LaCuAl (P-6m2)

This crystal was built from LaPdGa (P-6m2) by replacing Ga by Al, then replacing Pd by Cu.

Method
r2SCAN: meta-GGA DFT (our DFT code), gave the structure
HSE06: hybrid DFT (our DFT code), at the r2SCAN geometry
PBEsol: plane-wave DFT (GPAW), relaxed for itself

Computing times, on virtual CPUs of a shared AMD EPYC server
Method | k-points | One run
r2SCAN (our DFT code) | 9×9×9 | 24 s on 1 CPU
r2SCAN (GPAW) | 9×9×9 | not given
PBEsol (GPAW) | 9×9×9 | not given
rSCAN (VASP) | 9×9×9 | not given
MS-PBEl (VASP) | 9×9×9 | not given
HSE06 (our DFT code) | 7×7×7 | 41 s on 2 CPUs
RPA@r2SCAN (VASP) | n/a | not given
One run is the wall time to compute the 3-atom cell from scratch, at fixed geometry with those k-points, plus any analysis of its bands, orbitals and charges, which differs between methods. The RPA's time for a cell covers about twenty starts of its program, on the primitive cell and several k-meshes, which count as one run.

A machine-learned potential finds that this structure, once disturbed, distorts and gains at least 33 meV per atom. The Fermi velocity is from interpolated bands, which at times puts it 10 to 20% too low. HSE06 tends to make a metal's bands too wide and its moments too large, so a GGA is often nearer to measurement. The density of states is a broadened average over interpolated bands, and can be 20% or more from the value at the Fermi level itself.

Structure
The crystal is hexagonal (P-6m2). Its primitive cell in JSON:
{"lattice_angstrom": [[4.5063, 0.0, 0.0], [-2.2532, 3.9026, 0.0], [0.0, 0.0, 3.9098]], "species": ["Al", "Cu", "La"], "fractional": [[0.6667, 0.3333, 0.5], [0.3333, 0.6667, 0.5], [0.0, 0.0, 0.0]]}

Properties
Property | Method and value
Formation energy (eV/atom) | r2SCAN gives −0.321, PBEsol gives −0.278
Volume per atom (Å³) | r2SCAN gives 22.92, PBEsol gives 21.81
Density of states at E_F (states/eV per atom) | r2SCAN gives 0.87, HSE06 gives 0.70, PBEsol gives 1.04
Mean Fermi velocity (10⁵ m/s) | r2SCAN gives 3.2, HSE06 gives 3.5, PBEsol gives 2.9

It has no band gap in r2SCAN. It has none in HSE06 either.

Stability
At 0 K, local-orbital optB88-vdW in the program SIESTA finds no imaginary vibration at the zone centre, though the machine-learned potential SevenNet-0 finds it unstable, with imaginary vibration in a supercell of 24 atoms (down to 69i cm⁻¹). The RPA's numerical error is about 5 meV per atom in a crystal with a clear gap and 15 in one without, or at times three times that, so it doesn't resolve smaller differences. In RPA@r2SCAN (VASP), at the r2SCAN geometry, this crystal's formation energy from the elements is −0.311 eV/atom.